Relaxed structures: Ca2MgO3

In Ca2MgO3, every Mg atom was replaced by Zn or Cd. Each began in the structure of Ca2MgO3, and the atoms and the lattice relaxed within its symmetry.

Ca2MgO3 (P-3m1), relaxed in LDA (VASP):
{"group": "P-3m1", "cell": {"a": 3.209, "c": 7.863}, "sites": [["Ca", "2d", "1/3", "2/3", 0.3231], ["Mg", "1a", 0, 0, 0], ["O", "1b", 0, 0, 0.5], ["O", "2d", "1/3", "2/3", 0.8531]]}

Ca2MgO3 (P-3m1), relaxed in r2SCAN+D4 (our DFT code):
{"group": "P-3m1", "cell": {"a": 3.249, "c": 7.982}, "sites": [["Ca", "2d", "1/3", "2/3", 0.323], ["Mg", "1a", 0, 0, 0], ["O", "1b", 0, 0, 0.5], ["O", "2d", "1/3", "2/3", 0.8537]]}

Ca2ZnO3 (P-3m1), relaxed in LDA (VASP):
{"group": "P-3m1", "cell": {"a": 3.239, "c": 7.709}, "sites": [["Ca", "2d", "1/3", "2/3", 0.3205], ["O", "1b", 0, 0, 0.5], ["O", "2d", "1/3", "2/3", 0.8532], ["Zn", "1a", 0, 0, 0]]}

Ca2ZnO3 (P-3m1), relaxed in r2SCAN+D4 (our DFT code):
{"group": "P-3m1", "cell": {"a": 3.276, "c": 7.85}, "sites": [["Ca", "2d", "1/3", "2/3", 0.3209], ["O", "1b", 0, 0, 0.5], ["O", "2d", "1/3", "2/3", 0.8533], ["Zn", "1a", 0, 0, 0]]}

Ca2CdO3 (P-3m1), relaxed in r2SCAN (our DFT code):
{"group": "P-3m1", "cell": {"a": 3.385, "c": 8.148}, "sites": [["Ca", "2d", "1/3", "2/3", 0.3298], ["Cd", "1a", 0, 0, 0], ["O", "1b", 0, 0, 0.5], ["O", "2d", "1/3", "2/3", 0.8334]]}

Ca2CdO3 (P-3m1), relaxed in PBEsol (our DFT code):
{"group": "P-3m1", "cell": {"a": 3.372, "c": 8.085}, "sites": [["Ca", "2d", "1/3", "2/3", 0.3296], ["Cd", "1a", 0, 0, 0], ["O", "1b", 0, 0, 0.5], ["O", "2d", "1/3", "2/3", 0.8328]]}

Ca2CdO3 (P-3m1), relaxed in LDA (VASP):
{"group": "P-3m1", "cell": {"a": 3.338, "c": 7.985}, "sites": [["Ca", "2d", "1/3", "2/3", 0.3298], ["Cd", "1a", 0, 0, 0], ["O", "1b", 0, 0, 0.5], ["O", "2d", "1/3", "2/3", 0.832]]}

Ca2CdO3 (P-3m1), relaxed in r2SCAN+D4 (our DFT code):
{"group": "P-3m1", "cell": {"a": 3.376, "c": 8.126}, "sites": [["Ca", "2d", "1/3", "2/3", 0.3298], ["Cd", "1a", 0, 0, 0], ["O", "1b", 0, 0, 0.5], ["O", "2d", "1/3", "2/3", 0.8333]]}

Ca2CdO3 (P-3m1), held on the lattice of Ca2MgO3, relaxed in r2SCAN (our DFT code):
{"group": "P-3m1", "cell": {"a": 3.257, "c": 8.0}, "sites": [["Ca", "2d", "1/3", "2/3", 0.3304], ["Cd", "1a", 0, 0, 0], ["O", "1b", 0, 0, 0.5], ["O", "2d", "1/3", "2/3", 0.8327]]}

Ca2CdO3 (P-3m1), held on the lattice of Ca2MgO3, relaxed in LDA (VASP):
{"group": "P-3m1", "cell": {"a": 3.209, "c": 7.863}, "sites": [["Ca", "2d", "1/3", "2/3", 0.3305], ["Cd", "1a", 0, 0, 0], ["O", "1b", 0, 0, 0.5], ["O", "2d", "1/3", "2/3", 0.8309]]}

Ca2CdO3 (P-3m1), held on the lattice of Ca2MgO3, relaxed in r2SCAN+D4 (our DFT code):
{"group": "P-3m1", "cell": {"a": 3.249, "c": 7.982}, "sites": [["Ca", "2d", "1/3", "2/3", 0.3304], ["Cd", "1a", 0, 0, 0], ["O", "1b", 0, 0, 0.5], ["O", "2d", "1/3", "2/3", 0.8325]]}
